Computed properties of HfVFeNi (P4mm)

HfVFeNi was built from HfTiRuCo (P4mm) by replacing Co by Ni, then replacing Ti by V, then replacing Ru by Fe.

The geometry is from r2SCAN (VASP, 500 eV cutoff) under symmetry constraints. Single-point runs followed with RPA@r2SCAN (VASP). Values from PBEsol (VASP) and the machine-learned potential PET-OMat-S follow a separate relaxation.

Computing times, on virtual CPUs of a shared Intel Xeon server
Method | k-points | One run
r2SCAN (VASP) | 11×11×6 | not given
r2SCAN (GPAW) | 11×11×6 | 4 min on 4 CPUs
PBEsol (VASP) | 11×11×6 | not given
MS-B86bl (VASP) | 11×11×6 | not given
RPA@r2SCAN (VASP) | n/a | not given
PET-OMat-S | n/a | under 1 s on 1 CPU
PBEsol+DMFT (w2dynamics) | 20×20×10 | not given
One run is the wall time to compute the 4-atom cell from scratch, at fixed geometry with those k-points, plus any analysis of its bands, orbitals and charges, which differs between methods. The RPA's time for a cell covers about twenty starts of its program, on the primitive cell and several k-meshes, which count as one run. DMFT's k-points and times are for primitive cells, which can have fewer atoms, and one run covers its bands and all the iterations of its loop.

The properties listed below are for a state with no moment on Fe or Ni. The RPA's numerical error is about 5 meV per atom in a crystal with a clear gap and 15 in one without, or at times three times that, so it doesn't resolve smaller differences. Its formation energies count from magnetic elements whose own energies can be 0.1 to 0.2 eV per atom off. The density of states is a broadened average over interpolated bands, and can be 20% or more from the value at the Fermi level itself.

The crystal is tetragonal (P4mm). Its primitive cell in POSCAR format:
HfVFeNi
1.0
2.8869 0 0
0 2.8869 0
0 0 6.4798
V Ni Fe Hf
1 1 1 1
Direct
0 0 0.4993
0.5 0.5 0.2865
0.5 0.5 0.6988
0 0 0.9869

Method | Formation energy (eV/atom) | Volume per atom (Å³) | Bulk modulus (GPa) | Density of states within 0.4 eV of E_F (states/eV per atom)
r2SCAN | −0.087 | 13.50 | n/a | 0.89
PBEsol | −0.233 | 13.27 | n/a | 1.01
RPA@r2SCAN | −0.157 | n/a | n/a | n/a
PET-OMat-S | −0.200 | 13.79 | 169 | n/a

It has no band gap in r2SCAN. Dynamical mean-field theory (PBEsol+DMFT in w2dynamics; U = 6.6 eV and J = 0.82 eV on Fe d; U = 8.5 eV and J = 0.93 eV on Ni d; U = 4.9 eV and J = 0.64 eV on V d) describes the paramagnet at 600 K. Such results depend on U and J. The paramagnet is a Fermi liquid. It has a mass enhancement of 1.3 and no large unscreened d moment.

At 0 K, PET-OMat-S finds no imaginary vibration in a supercell of 16 atoms.